Relaxed structures: Ta4NbC5

In Ta4NbC5, one C atom in 20 (site 2 of 3) was replaced by Si or Cl. All runs used one cell of 40 atoms, in which the atoms and the lattice relaxed.

Si substituting for C (site 2 of 3) in Ta4NbC5 (R-3m), 1 in 20, relaxed in PBEsol (VASP):
{"group": "R3m", "cell": {"a": 6.338, "c": 38.809}, "sites": [["C", "3a", 0, 0, 0.0033], ["C", "3a", 0, 0, 0.1972], ["C", "3a", 0, 0, 0.4004], ["C", "3a", 0, 0, 0.7993], ["C", "9b", 0.0013, 0.5007, 0.4005], ["C", "9b", 0.0014, 0.5007, 0.0007], ["C", "9b", 0.1668, 0.3335, 0.9333], ["C", "9b", 0.1672, 0.3345, 0.1324], ["C", "9b", 0.1674, 0.3347, 0.5331], ["Nb", "3a", 0, 0, 0.4993], ["Nb", "9b", 0.1676, 0.3352, 0.8325], ["Si", "3a", 0, 0, 0.6001], ["Ta", "3a", 0, 0, 0.1001], ["Ta", "3a", 0, 0, 0.3002], ["Ta", "3a", 0, 0, 0.7005], ["Ta", "3a", 0, 0, 0.8999], ["Ta", "9b", 0.001, 0.5005, 0.7007], ["Ta", "9b", 0.0219, 0.511, 0.8968], ["Ta", "9b", 0.1667, 0.3334, 0.4335], ["Ta", "9b", 0.1782, 0.3565, 0.6364]]}

Cl substituting for C (site 2 of 3) in Ta4NbC5 (R-3m), 1 in 20, relaxed in PBEsol (VASP):
{"group": "R3m", "cell": {"a": 6.329, "c": 38.911}, "sites": [["C", "3a", 0, 0, 0.2994], ["C", "3a", 0, 0, 0.5051], ["C", "3a", 0, 0, 0.6953], ["C", "3a", 0, 0, 0.9003], ["C", "9b", 0.0007, 0.5004, 0.7003], ["C", "9b", 0.0017, 0.5009, 0.9005], ["C", "9b", 0.1667, 0.3334, 0.4333], ["C", "9b", 0.1669, 0.3338, 0.8334], ["C", "9b", 0.1674, 0.3348, 0.6325], ["Cl", "3a", 0, 0, 0.1004], ["Nb", "3a", 0, 0, 0.9996], ["Nb", "9b", 0.1673, 0.3346, 0.3325], ["Ta", "3a", 0, 0, 0.2003], ["Ta", "3a", 0, 0, 0.4006], ["Ta", "3a", 0, 0, 0.6001], ["Ta", "3a", 0, 0, 0.7994], ["Ta", "9b", 0.0011, 0.5006, 0.2008], ["Ta", "9b", 0.0358, 0.5179, 0.3958], ["Ta", "9b", 0.1668, 0.3336, 0.9334], ["Ta", "9b", 0.1855, 0.371, 0.1374]]}
